Computed properties of In5BN3P3 (P3m1)

The starting structure is that of InN (P6_3mc), with 1/2 of the N replaced by P and 1/6 of the In replaced by B in one ordered arrangement.

We optimised the atoms and lattice with plane-wave r2SCAN in our DFT code, keeping the symmetry. For comparison we relaxed it with PBEsol (our DFT code) and the machine-learned potential PET-MAD-S 1.6.

Computing times, on virtual CPUs of a shared AMD EPYC server
Method | k-points | One run
r2SCAN (our DFT code) | 10×10×2 | 61 s on 1 CPU
r2SCAN (VASP) | 10×10×2 | not given
PBEsol (our DFT code) | 10×10×2 | 46 s on 1 CPU
SCAN (VASP) | 10×10×2 | not given
TM (VASP) | 10×10×2 | not given
HSE06 (our DFT code) | 10×10×2 | 2.2 min on 6 CPUs
PET-MAD-S 1.6 | n/a | under 1 s on 1 CPU
One run is the wall time to compute the 12-atom cell from scratch, at fixed geometry with those k-points, plus any analysis of its bands, orbitals and charges, which differs between methods.

The formation energy's elemental references include orthorhombic P. The density of states is a broadened average over interpolated bands, and can be 20% or more from the value at the Fermi level itself.

data_In5BN3P3
_symmetry_space_group_name_H-M 'P3m1'
_symmetry_Int_Tables_number 156
_cell_length_a 3.68
_cell_length_b 3.68
_cell_length_c 18.555
_cell_angle_alpha 90
_cell_angle_beta 90
_cell_angle_gamma 120
loop_
_atom_site_label
_atom_site_fract_x
_atom_site_fract_y
_atom_site_fract_z
B1 0 0 0.457
N1 0 0 0.3751
N2 0 0 0.0698
N3 0.3333 0.6667 0.2214
P1 0 0 0.6981
P2 0.3333 0.6667 0.8972
P3 0.3333 0.6667 0.4973
In1 0 0 0.8324
In2 0.3333 0.6667 0.0351
In3 0.3333 0.6667 0.6329
In4 0 0 0.1863
In5 0.3333 0.6667 0.3374

Property | Method and value
Formation energy (eV/atom) | r2SCAN gives −0.036, PBEsol gives 0.056, PET-MAD-S 1.6 gives −0.061
Bulk modulus (GPa) | PBEsol gives 97, PET-MAD-S 1.6 gives 98
Density of states within 0.4 eV of E_F (states/eV per atom) | r2SCAN gives 0.07, PBEsol gives 0.10
Shear modulus (GPa) | PBEsol gives 36, PET-MAD-S 1.6 gives 39

At 0 K, PBEsol finds no imaginary vibration at the zone centre.